Relaxed structures: CdZn2SSe2

One point defect at a time was put into CdZn2SSe2: Se vacancy; Zn-on-Cd antisite; H interstitial. The perfect cell has 30 atoms. Its lattice was held, and the atoms relaxed.

A neutral Se vacancy in CdZn2SSe2 (I-4m2), 30-atom cell, relaxed in r2SCAN:
29
Lattice="-8.0561 -4.028 0 -4.028 8.0561 0 2.014 6.0421 -8.6805" pbc="T T T"
Cd -4.092 7.86 -8.61
Cd 0.064 8.252 -8.61
Cd -4.028 12.084 -8.538
Se -5.924 4.018 -7.023
Se -2.125 4.026 -7.016
Se -9.959 8.058 -7.016
Se -6.16 8.066 -7.023
Se -2.014 8.056 -6.989
Zn -6.042 6.042 -5.67
Zn -6.026 2.005 -5.63
Zn -2.016 6.029 -5.619
Zn -6.059 10.079 -5.63
Zn -2.012 10.083 -5.619
S -8.054 1.999 -4.31
S -4.028 2.014 -4.274
S -8.051 6.03 -4.302
S -4.033 6.054 -4.302
S -4.03 10.085 -4.31
Zn -7.718 4.015 -3.24
Zn -4.366 8.069 -3.24
Zn -8.056 0 -2.978
Zn -4.059 0.01 -2.994
Zn -3.997 4.018 -2.994
Se -6.05 -0.241 -1.587
Se -2.039 0.06 -1.558
Se -6.018 3.968 -1.558
Se -2.006 4.269 -1.587
Cd -6.037 -2.662 -0.321
Cd -10.075 2.662 -0.321

A neutral Se vacancy in CdZn2SSe2 (I-4m2), 30-atom cell, relaxed in PBEsol:
29
Lattice="-8.0101 -4.0051 0 -4.0051 8.0101 0 2.0025 6.0076 -8.6037" pbc="T T T"
Cd -4.073 7.818 -8.531
Cd 0.068 8.202 -8.531
Cd -4.005 12.015 -8.456
Se -5.874 3.996 -6.974
Se -2.126 3.995 -6.966
Se -9.889 8.02 -6.966
Se -6.141 8.02 -6.974
Se -2.003 8.01 -6.933
Zn -5.996 2 -5.577
Zn -6.008 6.008 -5.615
Zn -2.006 5.991 -5.571
Zn -6.02 10.015 -5.577
Zn -1.999 10.03 -5.571
S -8.011 1.986 -4.274
S -8.006 5.997 -4.265
S -4.01 6.018 -4.265
S -4.004 10.03 -4.274
S -4.005 2.003 -4.239
Zn -7.701 3.992 -3.187
Zn -4.315 8.024 -3.187
Zn -8.01 0 -2.954
Zn -4.032 0.01 -2.97
Zn -3.978 3.995 -2.97
Se -6.014 -0.242 -1.567
Se -1.996 4.247 -1.567
Se -2.029 0.059 -1.532
Se -5.981 3.946 -1.532
Cd -6.002 -2.644 -0.332
Cd -10.018 2.644 -0.332

A neutral Zn-on-Cd antisite in CdZn2SSe2 (I-4m2), 30-atom cell, relaxed in r2SCAN:
{"group": "I-4", "cell": {"a": 9.007, "c": 17.361}, "sites": [["Cd", "8g", 0.1052, 0.8004, 0.7497], ["S", "2a", 0, 0, 0], ["S", "8g", 0.1023, 0.2995, 0.5009], ["Se", "4e", 0, 0, 0.3467], ["Se", "8g", 0.0946, 0.3121, 0.1583], ["Se", "8g", 0.0969, 0.2979, 0.8467], ["Zn", "2c", 0, 0.5, 0.25], ["Zn", "4f", 0, 0.5, 0.573], ["Zn", "8g", 0.0977, 0.7972, 0.4261], ["Zn", "8g", 0.0978, 0.7983, 0.074]]}

A neutral Zn-on-Cd antisite in CdZn2SSe2 (I-4m2), 30-atom cell, relaxed in PBEsol:
{"group": "I-4", "cell": {"a": 8.956, "c": 17.207}, "sites": [["Cd", "8g", 0.1051, 0.8004, 0.7498], ["S", "2a", 0, 0, 0], ["S", "8g", 0.1022, 0.2994, 0.5009], ["Se", "4e", 0, 0, 0.3464], ["Se", "8g", 0.0947, 0.312, 0.1584], ["Se", "8g", 0.097, 0.2979, 0.8465], ["Zn", "2c", 0, 0.5, 0.25], ["Zn", "4f", 0, 0.5, 0.573], ["Zn", "8g", 0.0977, 0.7983, 0.0739], ["Zn", "8g", 0.0978, 0.7972, 0.4262]]}

A neutral H interstitial in CdZn2SSe2 (I-4m2), 30-atom cell, spin-polarized, relaxed in r2SCAN:
31
Lattice="-8.0561 -4.028 0 -4.028 8.0561 0 2.014 6.0421 -8.6805" pbc="T T T"
Cd -8.071 8.062 -8.678
Cd -4.064 7.97 -8.6
Se -6.027 4.049 -7.008
Se -1.98 3.986 -7.04
Se -6.094 8.035 -6.958
Se -1.984 8.105 -7.029
Se -2.022 12.084 -6.994
Zn -1.658 6.044 -5.761
Zn -5.949 2.027 -5.63
Zn -6.236 6.025 -5.588
Zn -6.047 10.074 -5.597
Zn -2.084 10.073 -5.588
H -3.101 6.041 -4.866
S -7.894 2.026 -4.336
S -4.004 2.01 -4.322
S -8.185 6.036 -4.295
S -4.072 10.067 -4.324
S -4.517 6.037 -4.03
Zn -8.064 0.013 -3.106
Zn -4.074 0.003 -3.057
Zn -8.099 4.018 -3.064
Zn -4.143 3.948 -2.987
Zn -4.157 8.125 -2.98
Se -6.086 -0.013 -1.672
Se -10.135 4.011 -1.699
Se -2.04 4.092 -1.747
Se -2.118 0.058 -1.59
Se -6.137 3.939 -1.599
Cd -6.021 -2.029 -0.012
Cd -1.993 2.137 -0.014
Cd -6.013 6.015 -0.035

A neutral H interstitial in CdZn2SSe2 (I-4m2), 30-atom cell, spin-polarized, relaxed in PBEsol:
31
Lattice="-8.0101 -4.0051 0 -4.0051 8.0101 0 2.0025 6.0076 -8.6037" pbc="T T T"
Cd -8.03 8.014 -8.595
Cd -4.042 7.932 -8.529
Se -1.978 3.964 -6.973
Se -1.978 8.059 -6.967
Se -5.997 4.023 -6.95
Se -6.057 7.988 -6.901
Se -2.014 12.016 -6.932
Zn -1.64 6.013 -5.712
Zn -5.912 2.015 -5.578
Zn -6.206 5.989 -5.543
Zn -6.007 10.011 -5.546
Zn -2.07 10.018 -5.538
H -3.153 6.01 -4.86
S -7.848 2.015 -4.292
S -3.974 1.993 -4.284
S -8.136 6.003 -4.255
S -4.044 10.01 -4.283
S -4.481 6.001 -3.998
Zn -8.012 0.011 -3.077
Zn -4.043 0.001 -3.029
Zn -4.107 3.915 -2.959
Zn -8.049 3.998 -3.036
Zn -4.122 8.085 -2.947
Se -6.044 -0.01 -1.654
Se -10.069 3.988 -1.675
Se -2.021 4.07 -1.726
Se -2.099 0.05 -1.572
Se -6.093 3.922 -1.589
Cd -5.992 -2.014 -0.012
Cd -1.987 2.122 -0.015
Cd -5.987 5.978 -0.027
